Crystal record: HfVSe2Te2 (Pm)

The starting structure is that of HfSe2 (P-3m1), with half of the Se replaced by Te and half of the Hf replaced by V in one ordered arrangement.

VASP relaxed the cell in PBE+D3(BJ), with PBE PAW potentials (V_sv, Se, Te, Hf_pv), a 500 eV cutoff, Gaussian smearing of 0.1 eV.

Computing times, on virtual CPUs of a shared server
Method | k-points | One run
PBE+D3(BJ) (VASP) | 6×11×6 | 2.5 min on 12 CPUs
One run is the wall time to compute the 6-atom cell from scratch, at fixed geometry with those k-points, plus any analysis of its bands, orbitals and charges, which differs between methods.

The density of states is a broadened average over interpolated bands, and can be 20% or more from the value at the Fermi level itself. The spins were started parallel, and another order may lie lower. The k-mesh alone can make changes of about 3% in the density of states, so its trend here is hardly resolved.

The crystal is monoclinic, Pm (No. 6), with a = 6.287 Å, b = 3.630 Å, c = 6.292 Å, β = 90.3°. Its sites are V 1b (0.015, 1/2, 0.502); Se 1b (0.263, 1/2, 0.181), 1a (0.248, 0, 0.651); Te 1a (0.729, 0, 0.342), 1b (0.718, 1/2, 0.825); Hf 1a (0.026, 0, 0.999).

Property | PBE+D3(BJ)
Formation energy (eV/atom) | −0.752
Spin moment per atom (μB) | 0.22
Volume per atom (Å³) | 23.94
Density of states at E_F (states/eV per atom) | 0.48

It has no band gap in PBE+D3(BJ), and the states at the Fermi level are mainly V d.